Computed properties of MgZn2Si2GeP6 (Cm)

MgZn2Si2GeP6 was derived from MgGeN2 (P3m1; itself made from AlN by substitution) by replacing 66.7% of the Ge by Si in an ordered pattern, then replacing N by P, then replacing 66.7% of the Mg by Zn in an ordered pattern.

Structure relaxed by r2SCAN in the program VASP. Relaxed separately: PBEsol (VASP) and the machine-learned potential SevenNet-l3i5.

Computing times, on virtual CPUs of a shared server
Method | k-points | One run
r2SCAN (VASP) | 5×6×6 | not given
r2SCAN (GPAW) | 5×6×6 | 6.5 min on 8 CPUs
PBEsol (VASP) | 5×6×6 | not given
SevenNet-l3i5 | n/a | 1 s on 1 CPU
One run is the wall time to compute the 12-atom cell from scratch, at fixed geometry with those k-points, plus any analysis of its bands, orbitals and charges, which differs between methods.

The density of states is a broadened average over interpolated bands, and can be 20% or more from the value at the Fermi level itself. The formation energy's elemental references include orthorhombic P. The k-mesh alone can make changes of about 3% in the density of states, so its trend here is hardly resolved. A review of the runs doubts the density of states, as the average over energy may be far from the value at the Fermi level itself, and can even change the other way.

The crystal is monoclinic (Cm). Its primitive cell in extended XYZ format, in Å:
12
Lattice="0 -0.0059 6.3563 0 6.632 -0.0061 -5.7339 3.316 -0.003" pbc="T T T"
P -5.64 3.264 5.49
P -1.911 3.4 5.614
P -3.917 6.58 5.487
P -3.883 4.454 2.355
P -5.674 7.77 2.352
P -1.911 7.665 2.461
Zn -3.836 4.434 6.268
Zn -5.72 7.75 6.265
Mg -1.911 7.697 6.247
Si -5.711 9.931 3.327
Si -3.846 6.615 3.33
Ge -1.911 3.344 3.366

At 0 K, SevenNet-l3i5 finds no imaginary vibration at the zone centre. Its r2SCAN energy of mixing from Mg3Si2GeP6 and Zn3Si2GeP6 in the P31m structure is +5 meV/atom.

Method | Formation energy (eV/atom) | Volume per atom (Å³) | Bulk modulus (GPa) | Density of states within 0.4 eV of E_F (states/eV per atom)
r2SCAN | −0.241 | 20.14 | n/a | 0.17
PBEsol | −0.161 | 19.97 | n/a | 0.23
SevenNet-l3i5 | −0.215 | 20.82 | 59 | n/a

It has no band gap in r2SCAN.